Relaxed structures: CaNi4Sb2

Films of CaNi4Sb2 were cut with (001) or (100) faces. Each has the bulk's composition, and bare surfaces. Indices refer to the conventional cell of the ordered crystal (P42/mnm). The in-plane lattice was held at the bulk's, and all atoms relaxed.

The (001) surface of CaNi4Sb2 (P42/mnm), 9.8 Å film, relaxed in r2SCAN:
35
Lattice="7.6235 0 0 0 7.6235 0 0 0 20.8699" pbc="T T F"
Ca 0 0 6.323
Sb 2.123 2.123 6.288
Sb 5.5 5.5 6.288
Ni 4.356 1.082 6.797
Ni 6.541 3.268 6.797
Ni 1.082 4.356 6.797
Ni 3.268 6.541 6.797
Ca 3.812 3.812 8.297
Ni 2.653 0.681 8.466
Sb 5.99 1.634 8.495
Ni 0.681 2.653 8.466
Ni 6.943 4.97 8.466
Sb 1.634 5.99 8.495
Ni 4.97 6.943 8.466
Ca 0 0 10.435
Ni 4.446 1.059 10.435
Sb 2.164 2.164 10.435
Ni 6.565 3.177 10.435
Ni 1.059 4.446 10.435
Sb 5.46 5.46 10.435
Ni 3.177 6.565 10.435
Ni 2.653 0.681 12.404
Sb 5.99 1.634 12.374
Ni 0.681 2.653 12.404
Ni 6.943 4.97 12.404
Sb 1.634 5.99 12.374
Ni 4.97 6.943 12.404
Ca 3.812 3.812 12.573
Ni 4.356 1.082 14.073
Ni 6.541 3.268 14.073
Ni 1.082 4.356 14.073
Ni 3.268 6.541 14.073
Ca 0 0 14.547
Sb 2.123 2.123 14.582
Sb 5.5 5.5 14.582

The (001) surface of CaNi4Sb2 (P42/mnm), 9.8 Å film, relaxed in PBEsol:
35
Lattice="7.5226 0 0 0 7.5226 0 0 0 20.8699" pbc="T T F"
Ca 0 0 6.303
Sb 2.108 2.108 6.285
Sb 5.415 5.415 6.285
Ni 4.349 1.068 6.745
Ni 6.455 3.173 6.745
Ni 1.068 4.349 6.745
Ni 3.173 6.455 6.745
Ca 3.761 3.761 8.31
Ni 2.652 0.7 8.454
Sb 5.931 1.592 8.495
Ni 0.7 2.652 8.454
Ni 6.822 4.871 8.454
Sb 1.592 5.931 8.495
Ni 4.871 6.822 8.454
Ca 0 0 10.435
Ni 4.414 1.039 10.435
Sb 2.145 2.145 10.435
Ni 6.484 3.109 10.435
Ni 1.039 4.414 10.435
Sb 5.377 5.377 10.435
Ni 3.109 6.484 10.435
Ni 2.652 0.7 12.416
Sb 5.931 1.592 12.375
Ni 0.7 2.652 12.416
Ni 6.822 4.871 12.416
Sb 1.592 5.931 12.375
Ni 4.871 6.822 12.416
Ca 3.761 3.761 12.56
Ni 4.349 1.068 14.125
Ni 6.455 3.173 14.125
Ni 1.068 4.349 14.125
Ni 3.173 6.455 14.125
Ca 0 0 14.567
Sb 2.108 2.108 14.585
Sb 5.415 5.415 14.585
